Crystal record: YAu4Sn (P6/mmm)

The starting structure is a calculated one from the Alexandria database (agm005813999).

Method
Our DFT code relaxed the cell in r2SCAN, with our DFT code's soft PAW datasets, plane waves to 500 eV, Gaussian smearing of 0.1 eV. A copy was also relaxed with the hybrid HSE06 (our DFT code), PBEsol (our DFT code) and the machine-learned potential PET-OMat-S.

Computing times, on virtual CPUs of a shared AMD EPYC server
Method | k-points | One run
r2SCAN (our DFT code) | 9×9×6 | 52 s on 1 CPU
r2SCAN (GPAW) | 9×9×6 | not given
PBEsol (our DFT code) | 9×9×6 | 29 s on 1 CPU
r2SCAN+SOC (our DFT code) | 9×9×6 | 65 s on 2 CPUs
TASK (VASP) | 9×9×6 | not given
HSEsol (our DFT code) | 7×7×5 | 31 s on 4 CPUs
HSE06 (our DFT code) | 7×7×5 | 35 s on 4 CPUs
PET-OMat-S | n/a | under 1 s on 1 CPU
One run is the wall time to compute the 6-atom cell from scratch, at fixed geometry with those k-points, plus any analysis of its bands, orbitals and charges, which differs between methods.

HSE06 tends to make a metal's bands too wide and its moments too large, so a GGA is often nearer to measurement. The density of states is a broadened average over interpolated bands, and can be 20% or more from the value at the Fermi level itself. A review of the runs doubts the density of states from HSE06 (our DFT code) and HSEsol (our DFT code), as the k-mesh, or the interpolation on it, may be too coarse.

Properties
Property | r2SCAN | HSE06 | PBEsol | PET-OMat-S
Formation energy (eV/atom) | −0.474 | −0.459 | −0.473 | −0.492
Volume per atom (Å³) | 20.73 | 20.72 | 20.05 | 21.22
Bulk modulus (GPa) | n/a | n/a | 109 | 87
Density of states at E_F (states/eV per atom) | 0.41 | 0.33 | 0.44 | n/a
Shear modulus (GPa) | n/a | n/a | 16 | 14
Debye temperature from elasticity (K) | n/a | n/a | 136 | 125
Highest phonon at Γ (cm⁻¹) | n/a | 189 | 193 | 165

It has no band gap in r2SCAN. It has none in HSEsol or HSE06 either.

Stability
At 0 K, PBEsol finds no imaginary vibration at the zone centre.

Structure
data_YAu4Sn
_symmetry_space_group_name_H-M 'P6/mmm'
_symmetry_Int_Tables_number 191
_cell_length_a 4.766
_cell_length_b 4.766
_cell_length_c 6.324
_cell_angle_alpha 90
_cell_angle_beta 90
_cell_angle_gamma 120
loop_
_atom_site_label
_atom_site_fract_x
_atom_site_fract_y
_atom_site_fract_z
Y1 0 0 0
Sn1 0 0 0.5
Au1 0.3333 0.6667 0.2469